Relaxed structures: TaMoN2

One point defect at a time was put into TaMoN2: Mo vacancy; Ta-on-Mo antisite; O interstitial. The perfect cell has 32 atoms. Its lattice was held, and the atoms relaxed.

A neutral Mo vacancy in TaMoN2 (Pmm2), 32-atom cell, relaxed in PBE (Quantum ESPRESSO):
{"group": "Fmm2", "cell": {"a": 11.487, "b": 11.656, "c": 10.085}, "sites": [["Mo", "4a", 0, 0, 0.0003], ["Mo", "8b", 0.25, 0.25, 0.0054], ["Mo", "8c", 0, 0.2485, 0.0003], ["Mo", "8d", 0.2438, 0, 0.501], ["N", "8d", 0.1231, 0, 0.8303], ["N", "8d", 0.1311, 0, 0.3297], ["N", "16e", 0.1235, 0.2488, 0.332], ["N", "16e", 0.1248, 0.1246, 0.0851], ["N", "16e", 0.1315, 0.1284, 0.5831], ["Ta", "8c", 0, 0.1231, 0.254], ["Ta", "8c", 0, 0.1255, 0.7457], ["Ta", "16e", 0.2497, 0.1245, 0.7492]]}

A neutral Ta-on-Mo antisite in TaMoN2 (Pmm2), 32-atom cell, relaxed in PBE (Quantum ESPRESSO):
{"group": "Fmm2", "cell": {"a": 11.487, "b": 11.656, "c": 10.085}, "sites": [["Mo", "4a", 0, 0, 0.002], ["Mo", "8b", 0.25, 0.25, 0.0009], ["Mo", "8c", 0, 0.2492, 0.0019], ["Mo", "8d", 0.249, 0, 0.0018], ["N", "8d", 0.1246, 0, 0.3324], ["N", "8d", 0.1252, 0, 0.8322], ["N", "16e", 0.1235, 0.1243, 0.5847], ["N", "16e", 0.1259, 0.2496, 0.3313], ["N", "16e", 0.1261, 0.1257, 0.0834], ["Ta", "4a", 0, 0, 0.501], ["Ta", "8c", 0, 0.1253, 0.7512], ["Ta", "8c", 0, 0.1254, 0.2476], ["Ta", "16e", 0.2498, 0.1254, 0.7491]]}

A neutral O interstitial in TaMoN2 (Pmm2), 32-atom cell, relaxed in PBE (Quantum ESPRESSO):
33
Lattice="-5.7437 0 -5.0426 5.7437 0 -5.0426 0 -5.828 -5.0426" pbc="T T T"
O 0 -3.668 -11.832
N 0 -2.297 -11.522
Ta -4.307 -5.801 -10.101
Ta 4.307 -5.801 -10.101
Ta -1.457 -2.856 -10.044
Ta 1.457 -2.856 -10.044
N -2.853 -4.37 -9.303
N 2.853 -4.37 -9.303
N 0 -4.348 -9.268
N 0 -1.405 -9.19
Mo -4.171 -4.489 -7.618
Mo 4.171 -4.489 -7.618
Mo -1.433 -4.346 -7.555
Mo 1.433 -4.346 -7.555
Mo -1.442 -1.474 -7.531
Mo 1.442 -1.474 -7.531
N 0 -5.721 -6.744
N -2.853 -2.908 -6.715
N 0 -2.92 -6.717
N 2.853 -2.908 -6.715
N 0 -0.131 -6.719
N -2.875 -0.023 -6.702
N 2.875 -0.023 -6.702
Ta -1.424 -0.009 -5.055
Ta 1.424 -0.009 -5.055
Ta -1.429 -2.91 -5.049
Ta 1.429 -2.91 -5.049
N 0 -4.371 -4.249
N 0 -1.464 -4.235
N -2.865 -1.442 -4.231
N 2.865 -1.442 -4.231
Mo -1.48 -1.377 -2.516
Mo 1.48 -1.377 -2.516
